Relaxed structures: NaBaBi

One point defect at a time was put into NaBaBi: Bi vacancy (next to 6 Ba and 3 Na); Na interstitial. The perfect cell has 27 atoms. Its lattice was held, and the atoms relaxed.

NaBaBi (P31m), relaxed in PBEsol (VASP):
{"group": "P31m", "cell": {"a": 8.566, "c": 5.106}, "sites": [["Ba", "3c", 0, 0.4179, 0.0001], ["Bi", "1a", 0, 0, 0.9993], ["Bi", "2b", "1/3", "2/3", 0.5004], ["Na", "3c", 0, 0.759, 0.4999]]}

A neutral Bi vacancy (next to 6 Ba and 3 Na) in NaBaBi (P31m), 27-atom cell, spin-polarized, relaxed in PBEsol (VASP):
{"group": "R3", "cell": {"a": 14.837, "c": 15.318}, "sites": [["Ba", "9b", 0.1914, 0.469, 0.3378], ["Ba", "9b", 0.1916, 0.4701, 0.9957], ["Ba", "9b", 0.1943, 0.0554, 0], ["Bi", "3a", 0, 0, 0.1676], ["Bi", "3a", 0, 0, 0.8321], ["Bi", "9b", 0, 0.3306, 0.5001], ["Bi", "9b", 0.0008, 0.6658, 0], ["Na", "9b", 0.0769, 0.8288, 0.5009], ["Na", "9b", 0.0789, 0.586, 0.8324], ["Na", "9b", 0.0795, 0.8266, 0.8333]]}

A neutral Na interstitial in NaBaBi (P31m), 27-atom cell, spin-polarized, relaxed in PBEsol (VASP):
28
Lattice="8.5664 0 5.106 -4.2832 7.4187 5.106 -4.2832 -7.4187 5.106" pbc="T T T"
Na 0.988 -1.781 2.547
Na -2.037 -0.035 2.547
Na 1.01 1.749 2.581
Ba -1.954 -3.384 4.879
Ba 3.61 -0.012 5.079
Ba -1.815 3.12 5.079
Bi -0.065 -0.113 5.179
Bi 4.344 -2.524 7.585
Bi -4.357 2.5 7.585
Bi -0.046 -4.964 7.668
Bi -4.276 -2.522 7.668
Na -1.183 -2.05 7.654
Na 1.488 -1.596 7.687
Na -2.126 0.49 7.687
Bi 4.292 2.385 7.71
Bi -0.08 4.909 7.71
Na 0.998 1.729 7.788
Ba 2.424 -4.307 10.199
Bi -0.099 -0.172 10.168
Ba -4.942 -0.054 10.199
Ba 2.499 4.328 10.168
Ba 3.7 -0.058 10.25
Ba -1.9 3.176 10.25
Ba -1.919 -3.323 10.49
Na 0.97 1.68 12.609
Na 1.03 -1.818 12.76
Na -2.089 -0.017 12.76
Bi 0.02 0.035 15.283
